Computed properties of Ca4SiGeO8 (F222)

Ca4SiGeO8 was built from Sr2GeO4 (Fddd) by replacing 50% of the Ge by Si in an ordered pattern, then replacing Sr by Ca.

The geometry is from HSE06 (our DFT code, 420 eV cutoff) under symmetry constraints. Values from r2SCAN (our DFT code) and the machine-learned potential MACE-MPA-0 follow a separate relaxation.

Computing times, on virtual CPUs of a shared AMD EPYC server
Method | k-points | One run
HSE06 (our DFT code) | 3×3×3 | 73 s on 1 CPU
r2SCAN (our DFT code) | 5×5×5 | 68 s on 1 CPU
r2SCAN+D3(BJ) (our DFT code) | 5×5×5 | 53 s on 1 CPU
HISS (our DFT code) | 3×3×3 | 85 s on 1 CPU
HSE06+BSE (VASP) | 4×4×4 | not given
MACE-MPA-0 | n/a | under 1 s on 1 CPU
One run is the wall time to compute the 14-atom cell from scratch, at fixed geometry with those k-points, plus any analysis of its bands, orbitals and charges, which differs between methods. Semilocal runs correct the energies, forces and stresses of HSE06 (our DFT code) and HISS (our DFT code) for a coarse k-mesh, and a single run's time leaves them out. The time of a method with +BSE in its name includes its semilocal bands and screening, but not the run whose gap it borrows.

The HSE06 k-mesh is coarse, which can put its gap about 0.05 eV off.

The crystal is orthorhombic (F222). Its primitive cell in fractional coordinates:
a, b, c = 7.889, 6.857, 5.891 Å; α, β, γ = 76.04°, 57.52°, 46.44°
O 0.2965 0.8481 0.481
O 0.9364 0.4242 0.7706
O 0.8481 0.2965 0.3744
O 0.4242 0.9364 0.8688
O 0.3744 0.481 0.8481
O 0.8688 0.7706 0.4242
O 0.481 0.3744 0.2965
O 0.7706 0.8688 0.9364
Si 0.75 0.75 0.75
Ge 0.5 0.5 0.5
Ca 0.061 0.439 0.061
Ca 0.1884 0.8116 0.1884
Ca 0.439 0.061 0.439
Ca 0.8116 0.1884 0.8116

Ca has 6 O at 2.29 to 2.48 Å; Si has 4 O at 1.64 Å; Ge has 4 O at 1.75 Å.

Band gap (eV): HSE06 gives 5.62, r2SCAN gives 4.56
Formation energy (eV/atom): HSE06 gives −2.881, r2SCAN gives −3.039, MACE-MPA-0 gives −2.962
Volume per atom (Å³): HSE06 gives 13.60, r2SCAN gives 13.53, MACE-MPA-0 gives 14.07
Bulk modulus (GPa): MACE-MPA-0 gives 94
Harmonic-mean electron mass (m_e): r2SCAN gives 0.455
Harmonic-mean hole mass (m_e): r2SCAN gives 1.79

In HSE06 the gap is indirect. Excitons were added by the Bethe-Salpeter equation (HSE06+BSE, in VASP), on PBEsol bands moved rigidly to the gap of HSE06. The equation's k-mesh and limited bands can put its refractive index 5% off, or 10% near the absorption edge. HSE06's gap is often 1 to 3 eV too narrow in a wide-gap crystal, and about 1 eV in a thin film, which puts the excitons too low by as much, and an index up to 15% too high. In HSE06+BSE, the mean refractive index at 589 nm is 1.84.

At 0 K, HSE06 finds no imaginary vibration at the zone centre.